Computed properties of RuPt4 (I4/mmm)

The starting structure is that of Pt (Fm-3m), with 1/5 of the Pt replaced by Ru in one ordered arrangement.

How was it computed?
We optimised the atoms and lattice with plane-wave PBE in Quantum ESPRESSO, keeping the symmetry. For comparison we relaxed it with the machine-learned potential PET-MAD-S 1.6.

Computing times, on virtual CPUs of a shared server
Method | k-points | One run
PBE (Quantum ESPRESSO) | 12×12×12 | 2.1 min on 8 CPUs
PET-MAD-S 1.6 | n/a | under 1 s on 1 CPU
One run is the wall time to compute the 5-atom cell from scratch, at fixed geometry with those k-points, plus any analysis of its bands, orbitals and charges, which differs between methods.

The density of states is a broadened average over interpolated bands, and can be 20% or more from the value at the Fermi level itself.

Where are the atoms?
The crystal is tetragonal (I4/mmm). Its primitive cell in fractional coordinates:
a, b, c = 2.765, 2.765, 10.122 Å; α, β, γ = 82.15°, 97.85°, 90°
Ru 0 0 0
Pt 0.5944 0.4056 0.1889
Pt 0.1983 0.8017 0.3966
Pt 0.8017 0.1983 0.6034
Pt 0.4056 0.5944 0.8111

What does the calculation predict?
Formation energy (eV/atom): PBE gives −0.012, PET-MAD-S 1.6 gives 0.004
Volume per atom (Å³): PBE gives 15.19, PET-MAD-S 1.6 gives 14.94
Bulk modulus (GPa): PET-MAD-S 1.6 gives 232
Density of states at E_F (states/eV per atom): PBE gives 1.25
Shear modulus (GPa): PET-MAD-S 1.6 gives 70
Highest phonon at Γ (cm⁻¹): PET-MAD-S 1.6 gives 217

It has no band gap in PBE, and the states at the Fermi level are mainly Pt d and Ru d.

What is known of its stability?
At 0 K, PBE in the program VASP finds no imaginary vibration at the zone centre.